Relaxed structures: In6GaSn2

Films of In6GaSn2 were cut with (001) or (100) faces. Each has the bulk's composition, and bare surfaces. Indices refer to the conventional cell of the ordered crystal (C2/m). The in-plane lattice was held at the bulk's, and all atoms relaxed.

In6GaSn2 (C2/m), relaxed in r2SCAN (VASP):
{"group": "C2/m", "cell": {"a": 12.932, "b": 3.491, "c": 10.608, "beta": 104.48}, "sites": [["Ga", "2a", 0, 0, 0], ["In", "4i", 0.0163, 0, 0.3446], ["In", "4i", 0.15, 0.5, 0.8828], ["In", "4i", 0.1798, 0.5, 0.5789], ["Sn", "4i", 0.159, 0.5, 0.1887]]}

In6GaSn2 (C2/m), relaxed in LDA (CP2K):
{"group": "C2/m", "cell": {"a": 12.72, "b": 3.432, "c": 10.374, "beta": 104.87}, "sites": [["Ga", "2a", 0, 0, 0], ["In", "4i", 0.011, 0, 0.3424], ["In", "4i", 0.1537, 0.5, 0.8865], ["In", "4i", 0.1769, 0.5, 0.5734], ["Sn", "4i", 0.1591, 0.5, 0.196]]}

The (001) surface of In6GaSn2 (C2/m), 10.1 Å film, relaxed in PBEsol (our DFT code):
9
Lattice="6.6497 -0.0016 0 -0.8989 3.3402 0 0 0 21.62" pbc="T T F"
In 0.334 1.881 6.65
In 3.935 2.85 7.386
Sn 2.225 0.599 8.853
In 5.849 1.574 9.722
Ga 3.16 2.641 10.81
In 1.369 0.369 11.898
Sn 4.994 1.344 12.767
In 2.385 2.433 14.234
In 0.234 0.063 14.97

The (001) surface of In6GaSn2 (C2/m), 10.1 Å film, relaxed in r2SCAN (VASP):
9
Lattice="6.7017 -0.0046 0 -0.9074 3.372 0 0 0 21.62" pbc="T T F"
In 0.334 1.898 6.625
In 3.987 2.881 7.397
Sn 2.261 0.609 8.833
In 5.905 1.589 9.736
Ga 3.183 2.665 10.81
In 1.369 0.368 11.884
Sn 5.013 1.349 12.787
In 2.38 2.449 14.223
In 0.238 0.064 14.995

The (001) surface of In6GaSn2 (C2/m), 10.1 Å film, relaxed in LDA (CP2K):
9
Lattice="6.5861 -0.0043 0 -0.8917 3.3134 0 0 0 21.62" pbc="T T F"
In 0.308 1.86 6.699
In 3.925 2.833 7.439
Sn 2.221 0.598 8.84
In 5.803 1.562 9.754
Ga 3.129 2.619 10.81
In 1.346 0.362 11.866
Sn 4.928 1.326 12.78
In 2.332 2.404 14.181
In 0.255 0.069 14.921

The (100) surface of In6GaSn2 (C2/m), 12.4 Å film, relaxed in PBEsol (our DFT code):
18
Lattice="3.459 0 0 0 10.4702 0 0 0 23.6231" pbc="T T F"
In 0 3.945 6.504
Sn 0 7.222 6.707
In 0 10.413 6.919
In 1.73 2.127 8.618
Ga 1.73 8.594 8.741
In 1.73 5.448 8.771
Sn 0 10.46 10.362
In 0 7.142 10.769
In 0 3.802 10.956
In 1.73 1.705 12.667
In 1.73 8.836 12.854
Sn 1.73 5.517 13.261
In 0 0.059 14.852
Ga 0 7.384 14.882
In 0 3.38 15.005
In 1.73 5.564 16.705
Sn 1.73 8.756 16.916
In 1.73 1.562 17.12

The (100) surface of In6GaSn2 (C2/m), 12.4 Å film, relaxed in LDA (CP2K):
18
Lattice="3.4313 0 0 0 10.3729 0 0 0 23.6231" pbc="T T F"
In 0 3.966 6.538
Sn 0 7.177 6.76
In 0 10.32 6.958
In 1.716 2.135 8.59
In 1.716 5.403 8.812
Ga 1.716 8.527 8.778
Sn 0 0.03 10.353
In 0 7.09 10.777
In 0 3.765 10.961
In 1.716 1.691 12.662
In 1.716 8.739 12.846
Sn 1.716 5.426 13.27
In 0 0.054 14.811
Ga 0 7.302 14.845
In 0 3.322 15.034
In 1.716 5.509 16.665
Sn 1.716 8.652 16.863
In 1.716 1.49 17.085
